Sr2SnPbO6 (Cm)

Sr2SnPbO6 was derived from SrSnO3 (C2/m) by replacing 50% of the Sn by Pb in an ordered pattern.

Our DFT code relaxed the cell in HSE06, with our DFT code's soft PAW datasets, plane waves to 420 eV, Gaussian smearing of 0.02 eV. A copy was also relaxed with r2SCAN (our DFT code) and the machine-learned potential SevenNet-l3i5+D3(BJ).

Computing times, on virtual CPUs of a shared AMD EPYC server
Method | k-points | One run
HSE06 (our DFT code) | 7×7×4 | 87 s on 4 CPUs
r2SCAN (our DFT code) | 7×7×4 | 1.7 min on 1 CPU
r2SCAN+rVV10 (our DFT code) | 7×7×4 | 52 s on 1 CPU
DSH (our DFT code) | 4×4×2 | 76 s on 1 CPU
SevenNet-l3i5+D3(BJ) | n/a | under 1 s on 1 CPU
One run is the wall time to compute the 10-atom cell from scratch, at fixed geometry with those k-points, plus any analysis of its bands, orbitals and charges, which differs between methods. One run of DSH (our DFT code) leaves out the run for its permittivity.

Spin-orbit coupling is left out of the properties listed below, though the crystal holds Pb.

The crystal is monoclinic (Cm). Its primitive cell in POSCAR format:
Sr2SnPbO6
1.0
5.9436 -1.9585 0.062
5.9436 1.9585 0.062
-0.6652 0 6.6804
O Sr Pb Sn
6 2 1 1
Direct
0.1668 0.1668 0.977
0.815 0.815 0.0075
0.3378 0.3378 0.3838
0.6647 0.6647 0.6256
0.4554 0.4554 0.8136
0.5555 0.5555 0.1854
0.1344 0.1344 0.3766
0.8665 0.8665 0.6299
0.376 0.376 0.0903
0.628 0.628 0.9103

At 0 K, HSE06 finds no imaginary vibration at the zone centre.

Property | Method and value
Band gap (eV) | HSE06 gives 2.74, r2SCAN gives 1.74
Formation energy (eV/atom) | HSE06 gives −1.907, r2SCAN gives −2.107, SevenNet-l3i5+D3(BJ) gives −2.010
Volume per atom (Å³) | HSE06 gives 15.57, r2SCAN gives 15.67, SevenNet-l3i5+D3(BJ) gives 15.93
Bulk modulus (GPa) | SevenNet-l3i5+D3(BJ) gives 98

In HSE06 the gap is indirect. The hybrid DSH in our DFT code disagrees on the band gap, giving 3.96 eV. Local-orbital vdW-DF in the program SIESTA disagrees on the band gap, giving 0.79 eV. TASK in the program GPAW has no result, as it didn't converge within the allowed steps.